Relaxed structures: MgPd2Zn

One point defect at a time was put into MgPd2Zn: Mg vacancy; Mg-on-Zn antisite; Pd-on-Zn antisite. The perfect cell has 32 atoms. Its lattice was held, and the atoms relaxed.

A neutral Mg vacancy in MgPd2Zn (I4/mmm), 32-atom cell, relaxed in r2SCAN:
{"group": "I4/mmm", "cell": {"a": 8.315, "c": 13.581}, "sites": [["Mg", "2b", 0, 0, 0.5], ["Mg", "4c", 0, 0.5, 0], ["Mg", "8f", 0.25, 0.25, 0.25], ["Pd", "16n", 0, 0.2449, 0.1223], ["Pd", "16n", 0, 0.2502, 0.3755], ["Zn", "4d", 0, 0.5, 0.25], ["Zn", "4e", 0, 0, 0.2497], ["Zn", "8h", 0.2463, 0.2463, 0]]}

A neutral Mg vacancy in MgPd2Zn (I4/mmm), 32-atom cell, relaxed in PBEsol:
{"group": "I4/mmm", "cell": {"a": 8.246, "c": 13.618}, "sites": [["Mg", "2b", 0, 0, 0.5], ["Mg", "4c", 0, 0.5, 0], ["Mg", "8f", 0.25, 0.25, 0.25], ["Pd", "16n", 0, 0.2445, 0.122], ["Pd", "16n", 0, 0.2503, 0.3755], ["Zn", "4d", 0, 0.5, 0.25], ["Zn", "4e", 0, 0, 0.2498], ["Zn", "8h", 0.2465, 0.2465, 0]]}

A neutral Mg-on-Zn antisite in MgPd2Zn (I4/mmm), 32-atom cell, relaxed in r2SCAN:
{"group": "I4/mmm", "cell": {"a": 8.315, "c": 13.581}, "sites": [["Mg", "2b", 0, 0, 0.5], ["Mg", "4d", 0, 0.5, 0.25], ["Mg", "4e", 0, 0, 0.2518], ["Mg", "8h", 0.2474, 0.2474, 0], ["Pd", "16n", 0, 0.2492, 0.1259], ["Pd", "16n", 0, 0.2533, 0.3742], ["Zn", "2a", 0, 0, 0], ["Zn", "4c", 0, 0.5, 0], ["Zn", "8f", 0.25, 0.25, 0.25]]}

A neutral Mg-on-Zn antisite in MgPd2Zn (I4/mmm), 32-atom cell, relaxed in PBEsol:
{"group": "I4/mmm", "cell": {"a": 8.246, "c": 13.618}, "sites": [["Mg", "2b", 0, 0, 0.5], ["Mg", "4d", 0, 0.5, 0.25], ["Mg", "4e", 0, 0, 0.2518], ["Mg", "8h", 0.2474, 0.2474, 0], ["Pd", "16n", 0, 0.2491, 0.1259], ["Pd", "16n", 0, 0.2534, 0.3741], ["Zn", "2a", 0, 0, 0], ["Zn", "4c", 0, 0.5, 0], ["Zn", "8f", 0.25, 0.25, 0.25]]}

A neutral Pd-on-Zn antisite in MgPd2Zn (I4/mmm), 32-atom cell, relaxed in r2SCAN:
{"group": "I4/mmm", "cell": {"a": 8.315, "c": 13.581}, "sites": [["Mg", "4d", 0, 0.5, 0.25], ["Mg", "4e", 0, 0, 0.248], ["Mg", "8h", 0.2402, 0.2402, 0.5], ["Pd", "2b", 0, 0, 0.5], ["Pd", "16n", 0, 0.2498, 0.1218], ["Pd", "16n", 0, 0.2534, 0.3683], ["Zn", "2a", 0, 0, 0], ["Zn", "4c", 0, 0.5, 0], ["Zn", "8f", 0.25, 0.25, 0.25]]}

A neutral Pd-on-Zn antisite in MgPd2Zn (I4/mmm), 32-atom cell, relaxed in PBEsol:
{"group": "I4/mmm", "cell": {"a": 8.246, "c": 13.618}, "sites": [["Mg", "4d", 0, 0.5, 0.25], ["Mg", "4e", 0, 0, 0.2479], ["Mg", "8h", 0.2406, 0.2406, 0.5], ["Pd", "2b", 0, 0, 0.5], ["Pd", "16n", 0, 0.2499, 0.122], ["Pd", "16n", 0, 0.2528, 0.3687], ["Zn", "2a", 0, 0, 0], ["Zn", "4c", 0, 0.5, 0], ["Zn", "8f", 0.25, 0.25, 0.25]]}
